Relaxed structures: GaAl5PAs5

One point defect at a time was put into GaAl5PAs5: As vacancy (site 2 of 3); Al-on-As antisite (site 2 of 3); As vacancy (site 3 of 3). The perfect cell has 24 atoms. Its lattice was held, and the atoms relaxed.

GaAl5PAs5 (R3), relaxed in r2SCAN (VASP):
{"group": "R3", "cell": {"a": 6.89, "c": 19.642}, "sites": [["Al", "3a", 0, 0, 0.6652], ["Al", "3a", 0, 0, 0.9971], ["Al", "9b", 0.0012, 0.6751, 0.834], ["As", "3a", 0, 0, 0.2088], ["As", "3a", 0, 0, 0.5404], ["As", "9b", 0.0023, 0.6689, 0.7085], ["Ga", "3a", 0, 0, 0.3341], ["P", "3a", 0, 0, 0.8751]]}

GaAl5PAs5 (R3), relaxed in PBEsol (VASP):
{"group": "R3", "cell": {"a": 6.893, "c": 19.637}, "sites": [["Al", "3a", 0, 0, 0.6652], ["Al", "3a", 0, 0, 0.997], ["Al", "9b", 0.0014, 0.6756, 0.8341], ["As", "3a", 0, 0, 0.209], ["As", "3a", 0, 0, 0.5402], ["As", "9b", 0.0018, 0.6682, 0.7084], ["Ga", "3a", 0, 0, 0.3341], ["P", "3a", 0, 0, 0.8751]]}

A neutral As vacancy (site 2 of 3) in GaAl5PAs5 (R3), 24-atom cell, relaxed in r2SCAN (VASP):
23
Lattice="-3.445 5.9669 0 6.89 0 0 -3.445 1.989 -13.0949" pbc="T T T"
As 1.126 1.962 -12.339
As 1.159 5.913 -12.271
As -2.297 3.945 -12.218
Al 1.17 2.047 -9.863
Al 1.225 5.98 -9.758
Al -2.216 4.066 -9.723
As 3.476 2.038 -9.02
P 0.078 4.008 -9.009
As -3.357 6.083 -8.813
Al 0.063 4.141 -6.648
Ga 3.184 2.106 -6.529
Al -3.203 6.312 -6.229
As -2.236 4.038 -5.73
As 1.214 6.084 -5.718
Al 0.979 1.704 -3.534
Al -2.372 3.911 -3.272
Al 1.137 5.851 -3.264
As 3.305 1.873 -2.574
As -0.029 3.795 -2.56
P -3.512 5.832 -2.43
Al 3.397 1.962 -0.076
Ga 0.009 3.899 -0.068
Al 3.452 5.928 -0.025

A neutral As vacancy (site 2 of 3) in GaAl5PAs5 (R3), 24-atom cell, relaxed in PBEsol (VASP):
23
Lattice="-3.4464 5.9694 0 6.8929 0 0 -3.4464 1.9898 -13.0915" pbc="T T T"
As 1.12 1.958 -12.36
As 1.16 5.915 -12.264
As -2.305 3.949 -12.193
Al 1.161 2.047 -9.88
Al -2.214 4.068 -9.689
Al 1.224 5.973 -9.738
As 3.463 2.034 -9.007
P 0.084 3.997 -8.992
As -3.359 6.091 -8.791
Al 0.134 4.054 -6.609
Ga 3.176 2.136 -6.518
Al -3.209 6.336 -6.213
As -2.222 4.043 -5.742
As 1.194 6.104 -5.726
Al 0.978 1.714 -3.583
Al -2.376 3.919 -3.28
Al 1.138 5.86 -3.267
As 3.292 1.882 -2.586
As -0.026 3.793 -2.567
P -3.507 5.85 -2.443
Al 3.386 1.969 -0.082
Ga 0.005 3.891 -0.072
Al 3.458 5.936 -0.031

A neutral Al-on-As antisite (site 2 of 3) in GaAl5PAs5 (R3), 24-atom cell, relaxed in r2SCAN (VASP):
24
Lattice="-3.445 5.9669 0 6.89 0 0 -3.445 1.989 -13.0949" pbc="T T T"
Ga -3.446 5.985 -13.077
As -2.288 3.967 -12.317
As 1.144 5.963 -12.274
As 1.157 1.997 -12.24
Al -2.239 3.993 -9.875
Al 1.145 2.059 -9.795
Al 1.13 5.953 -9.841
P -0.005 4.02 -9.078
As -3.436 5.975 -9.059
As 3.481 2.018 -9.036
Al -0.018 4.025 -6.727
Ga 3.425 2.039 -6.596
Al -3.495 5.937 -6.632
As -2.267 4.028 -5.716
As 1.132 5.964 -5.725
Al 1.161 2.035 -5.604
Al -2.318 3.997 -3.235
Al 1.199 5.921 -3.246
Al 1.099 1.867 -3.119
As 3.469 1.951 -2.449
As -0.007 3.954 -2.422
P -3.476 5.889 -2.39
Al 3.47 1.978 -0.014
Al 3.431 5.943 -0.025

A neutral Al-on-As antisite (site 2 of 3) in GaAl5PAs5 (R3), 24-atom cell, relaxed in PBEsol (VASP):
24
Lattice="-3.4464 5.9694 0 6.8929 0 0 -3.4464 1.9898 -13.0915" pbc="T T T"
Ga -3.448 5.994 -13.075
As -2.293 3.975 -12.325
As 1.149 5.967 -12.273
As 1.155 1.995 -12.233
Al -2.24 3.994 -9.879
Al 1.143 2.06 -9.784
Al 1.129 5.955 -9.834
P -0.007 4.02 -9.08
As -3.438 5.974 -9.056
As 3.481 2.02 -9.028
Al -0.009 4.023 -6.727
Ga 3.43 2.043 -6.591
Al -3.481 5.954 -6.624
As -2.264 4.024 -5.718
As 1.13 5.975 -5.732
Al 1.165 2.04 -5.592
Al 1.198 5.918 -3.254
Al -2.322 3.997 -3.238
Al 1.093 1.862 -3.104
As 3.468 1.947 -2.454
As -0.01 3.953 -2.42
P -3.484 5.884 -2.391
Al 3.473 1.98 -0.014
Al 3.429 5.946 -0.025

A neutral As vacancy (site 3 of 3) in GaAl5PAs5 (R3), 24-atom cell, spin-polarized, relaxed in r2SCAN (VASP):
23
Lattice="-3.445 5.9669 0 6.89 0 0 -3.445 1.989 -13.0949" pbc="T T T"
Al 0 3.978 -13.061
Ga -3.445 5.967 -13.049
As 1.191 1.998 -12.23
As -2.31 3.937 -12.23
As 1.12 5.999 -12.23
Al 1.263 2.04 -9.753
Al -2.31 3.853 -9.753
Al 1.047 6.041 -9.753
P 0 3.978 -8.987
As -3.445 5.967 -9.001
Ga 3.445 1.989 -6.815
Al 0 3.978 -6.583
Al -3.445 5.967 -6.539
As 1.169 1.994 -5.764
As -2.302 3.958 -5.764
As 1.134 5.982 -5.764
Al 1.136 1.952 -3.284
Al -2.323 4.007 -3.284
Al 1.187 5.975 -3.284
P -3.445 5.967 -2.495
As 3.445 1.989 -2.432
As 0 3.978 -2.442
Al -3.445 5.967 -0.104

A neutral As vacancy (site 3 of 3) in GaAl5PAs5 (R3), 24-atom cell, spin-polarized, relaxed in PBEsol (VASP):
23
Lattice="-3.4464 5.9694 0 6.8929 0 0 -3.4464 1.9898 -13.0915" pbc="T T T"
Al 0 3.98 -12.99
Ga -3.446 5.969 -13.007
As 1.215 1.99 -12.183
As -2.331 3.922 -12.183
As 1.116 6.027 -12.183
Al 1.299 2.042 -9.673
Al -2.328 3.824 -9.673
Al 1.029 6.073 -9.673
P 0 3.98 -8.992
As -3.446 5.969 -9.001
Ga 3.446 1.99 -7.007
Al 0 3.98 -6.6
Al -3.446 5.969 -6.544
As 1.218 1.999 -5.812
As -2.325 3.915 -5.812
As 1.106 6.025 -5.812
Al 1.16 1.959 -3.303
Al -2.33 3.986 -3.303
Al 1.17 5.994 -3.303
P -3.446 5.969 -2.541
As 3.446 1.99 -2.386
As 0 3.98 -2.44
Al -3.446 5.969 -0.133
